Relaxed structures: Ge

One point defect at a time was put into strained Ge: Ge vacancy; O interstitial. The perfect cell has 32 atoms. Its lattice was held, and the atoms relaxed.

Ge (I41/amd), under +0.5% of biaxial strain in the (001) plane, relaxed in PBEsol (GPAW):
{"group": "I4_1/amd", "origin": 2, "cell": {"a": 4.042, "c": 5.664}, "sites": [["Ge", "4b", 0, 0.25, 0.375]]}

A neutral Ge vacancy in Ge (I41/amd), under +0.5% of biaxial strain in the (001) plane, 32-atom cell, relaxed in PBEsol (GPAW):
{"group": "I-42m", "cell": {"a": 11.433, "c": 11.328}, "sites": [["Ge", "2b", 0, 0, 0.5], ["Ge", "4c", 0, 0.5, 0], ["Ge", "8i", 0.1072, 0.1072, 0.1025], ["Ge", "8i", 0.1258, 0.1258, 0.6276], ["Ge", "8i", 0.2465, 0.2465, 0.0021], ["Ge", "16j", 0.0023, 0.2445, 0.2434], ["Ge", "16j", 0.1261, 0.3727, 0.3731]]}

A neutral O interstitial in Ge (I41/amd), under +0.5% of biaxial strain in the (001) plane, 32-atom cell, relaxed in PBEsol (GPAW):
33
Lattice="-8.0841 0 -5.6638 -8.0841 0 5.6638 0 8.0841 -5.6638" pbc="T T T"
Ge -6.117 5.982 -8.474
Ge -8.125 6.098 -7.055
Ge -4.082 6.094 -7.076
Ge -12.082 8 -5.802
Ge -8.126 4.074 -5.652
Ge -8.146 0.066 -5.644
Ge -4.078 4.081 -5.634
Ge -12.086 4.164 -5.529
Ge -14.111 7.765 -4.475
Ge -10.079 4.112 -4.156
Ge -6.115 4.169 -4.237
O -5.332 1.01 -3.474
Ge -1.999 6.059 -2.88
Ge -14.178 2.027 -2.809
Ge -10.161 2.052 -2.808
Ge -2.093 2.059 -2.812
Ge -10.111 6.122 -2.774
Ge -6.097 6.143 -2.812
Ge -6.026 2.398 -2.558
Ge -4.005 6.011 -1.506
Ge -12.174 2.045 -1.382
Ge -8.148 2.026 -1.392
Ge -0.048 2.062 -1.425
Ge -8.102 6.118 -1.368
Ge -3.993 2.178 -1.234
Ge -8.132 0.025 0.048
Ge -4.092 0.044 0.003
Ge -8.106 4.055 -0.004
Ge -10.177 0.026 1.435
Ge -6.093 0.045 1.433
Ge -2.079 0.033 1.43
Ge -10.113 4.049 1.401
Ge -6.097 4.01 1.433
